Relaxed structures: YSc2N3

In YSc2N3, one Sc atom in 8 (site 1 of 3) was replaced by Ti or Cd. All runs used one cell of 24 atoms, in which the atoms and the lattice relaxed.

Ti substituting for Sc (site 1 of 3) in YSc2N3 (C2/m), 1 in 8, relaxed in PBE (Quantum ESPRESSO):
24
Lattice="0.0001 6.5316 0.0026 1.8872 -3.2679 -5.3494 -6.5971 -1.6351 -5.3458" pbc="T T T"
N -3.834 -1.627 -9.355
N -3.809 1.621 -9.354
Sc -2.848 -3.272 -8.039
Sc -2.841 0.001 -8.036
N -1.817 -1.637 -6.829
N -1.894 1.628 -6.791
N -4.75 -0.014 -6.727
N -4.757 3.275 -6.718
Y -3.8 1.63 -5.352
Y -3.786 -1.633 -5.345
Y -0.899 0.003 -5.345
Sc -6.58 3.262 -5.332
Y -0.903 3.258 -5.343
N 0.043 -1.639 -3.954
N -2.782 0.065 -3.862
N 0 1.634 -3.923
N -2.782 3.198 -3.862
Sc 0.932 0.007 -2.673
Ti -1.93 1.622 -2.676
Sc 0.923 3.257 -2.673
Sc -1.849 4.896 -2.64
N -0.925 0.044 -1.391
N -0.911 3.234 -1.38
Sc -0.008 1.634 -0.015

Cd substituting for Sc (site 1 of 3) in YSc2N3 (C2/m), 1 in 8, relaxed in PBE (Quantum ESPRESSO):
24
Lattice="0.0001 6.6217 -0.0015 1.909 -3.3096 -5.3763 -6.7009 -1.6542 -5.3836" pbc="T T T"
N -3.842 -1.669 -9.365
N -3.89 1.679 -9.367
Sc -2.921 -3.303 -8.085
Sc -2.892 -0.005 -8.086
N -2.045 -1.647 -6.763
N -4.876 0.019 -6.783
N -1.904 1.651 -6.804
N -4.812 3.291 -6.804
Y -3.896 -1.655 -5.391
Y -0.926 -0.003 -5.393
Y -3.852 1.656 -5.363
Y -0.924 3.316 -5.395
N 0.174 1.651 -4.06
N 0.026 -1.65 -3.99
N -2.915 -0.095 -3.998
N -2.929 3.406 -3.996
Sc 0.939 0.008 -2.693
Cd -1.894 1.656 -2.686
Sc 0.952 3.305 -2.686
Sc -1.923 4.968 -2.704
N -0.822 -0.075 -1.277
N -0.83 3.386 -1.278
Sc -0.001 1.657 -0.023
Sc -0.004 4.966 -0.007
